Relaxed structures: ZrTi2TaVN5

A uniaxial stress strained ZrTi2TaVN5 along [001]. Positive strain is tensile. Indices refer to the conventional cell of the ordered crystal (Imm2). The atoms and the rest of the lattice relaxed, so that the only stress is the imposed one.

ZrTi2TaVN5 (Imm2), -1.5% uniaxial strain along [001], spin-polarized, relaxed in PBE (Quantum ESPRESSO):
{"group": "Imm2", "cell": {"a": 3.094, "b": 4.363, "c": 15.111}, "sites": [["N", "2b", 0, 0.5, 0.0006], ["N", "2b", 0, 0.5, 0.1972], ["N", "2b", 0, 0.5, 0.3953], ["N", "2b", 0, 0.5, 0.6075], ["N", "2b", 0, 0.5, 0.7992], ["Ta", "2a", 0, 0, 0.7959], ["Ti", "2a", 0, 0, 0.399], ["Ti", "2a", 0, 0, 0.6031], ["V", "2a", 0, 0, 0.2004], ["Zr", "2a", 0, 0, 0.0018]]}

ZrTi2TaVN5 (Imm2), -3% uniaxial strain along [001], spin-polarized, relaxed in PBE (Quantum ESPRESSO):
{"group": "Imm2", "cell": {"a": 3.117, "b": 4.368, "c": 14.881}, "sites": [["N", "2b", 0, 0.5, 0.0003], ["N", "2b", 0, 0.5, 0.197], ["N", "2b", 0, 0.5, 0.3954], ["N", "2b", 0, 0.5, 0.6077], ["N", "2b", 0, 0.5, 0.7993], ["Ta", "2a", 0, 0, 0.7958], ["Ti", "2a", 0, 0, 0.3987], ["Ti", "2a", 0, 0, 0.6027], ["V", "2a", 0, 0, 0.201], ["Zr", "2a", 0, 0, 0.0022]]}

ZrTi2TaVN5 (Imm2), -4.5% uniaxial strain along [001], spin-polarized, relaxed in PBE (Quantum ESPRESSO):
{"group": "Imm2", "cell": {"a": 3.147, "b": 4.371, "c": 14.651}, "sites": [["N", "2b", 0, 0.5, 0.1968], ["N", "2b", 0, 0.5, 0.3956], ["N", "2b", 0, 0.5, 0.6081], ["N", "2b", 0, 0.5, 0.7991], ["N", "2b", 0, 0.5, 0], ["Ta", "2a", 0, 0, 0.7957], ["Ti", "2a", 0, 0, 0.3982], ["Ti", "2a", 0, 0, 0.6024], ["V", "2a", 0, 0, 0.2015], ["Zr", "2a", 0, 0, 0.0026]]}

ZrTi2TaVN5 (Imm2), -4.5% uniaxial strain along [001], other dimensions held, spin-polarized, relaxed in PBE (Quantum ESPRESSO):
{"group": "Imm2", "cell": {"a": 3.074, "b": 4.357, "c": 14.651}, "sites": [["N", "2b", 0, 0.5, 0.196], ["N", "2b", 0, 0.5, 0.3956], ["N", "2b", 0, 0.5, 0.6086], ["N", "2b", 0, 0.5, 0.7995], ["N", "2b", 0, 0.5, 0], ["Ta", "2a", 0, 0, 0.7955], ["Ti", "2a", 0, 0, 0.3989], ["Ti", "2a", 0, 0, 0.6016], ["V", "2a", 0, 0, 0.2019], ["Zr", "2a", 0, 0, 0.0026]]}
